Monoclinic NiVBiO6 from first principles

The starting structure is that of MnV2O6 (C2/c), with Mn replaced by Ni and half of the V replaced by Bi in one ordered arrangement.

The DFT code relaxed the cell in PBEsol, with the DFT code's soft PAW datasets, plane waves to 420 eV, Gaussian smearing of 0.02 eV. That geometry also served for the hybrid HSE06 and r2SCAN+rVV10.

Computing times, on virtual CPUs of a shared Intel Xeon (Granite Rapids) server
Method | k-points | One run
PBEsol | 4×4×5 | 2.1 min on 6 CPUs
r2SCAN+rVV10 | 4×4×5 | 4 min on 4 CPUs
HSE06 | 2×2×3 | 10 min on 2 CPUs
One run is the wall time to compute the 18-atom cell from scratch, at fixed geometry with those k-points, plus any analysis of its bands, orbitals and charges, which differs between methods.

The HSE06 k-mesh misses a band edge, which was reached by a step of 0.16 eV along the PBEsol bands. Spin-orbit coupling is left out of the properties listed below, though the crystal holds Bi. Bulk NiVBiO6 was computed with parallel spins. At its relaxed geometry under PBEsol, one antiparallel start ends about 25 meV per magnetic atom higher, and no other order was tried.

data_NiVBiO6
_symmetry_space_group_name_H-M 'Cc'
_symmetry_Int_Tables_number 9
_cell_length_a 10.367
_cell_length_b 9.3
_cell_length_c 5.503
_cell_angle_alpha 90
_cell_angle_beta 111.93
_cell_angle_gamma 90
loop_
_atom_site_label
_atom_site_fract_x
_atom_site_fract_y
_atom_site_fract_z
O1 0.1025 0.0027 0.0253
O2 0.3919 0.666 0.3596
O3 0.389 0.0509 0.5266
O4 0.1248 0.2494 0.3041
O5 0.1481 0.5502 0.4226
O6 0.3617 0.3822 0.3771
V1 0.1896 0.4062 0.2528
Ni1 0.4992 0.5866 0.2094
Bi1 0.2932 0.1217 0.7726

Method | Band gap (eV) | Formation energy (eV/atom) | Spin moment per atom (μB) | Volume per atom (Å³)
PBEsol | 0.12 | −1.311 | 0.22 | 13.67
HSE06 | 1.21 | n/a | 0.22 | n/a
r2SCAN+rVV10 | 0.49 | n/a | 0.22 | n/a

The PBEsol gap is so narrow that the bands may be crossed or inverted. The machine-learned potential SevenNet-l3i5 has no result, as it relaxes the crystal to another structure.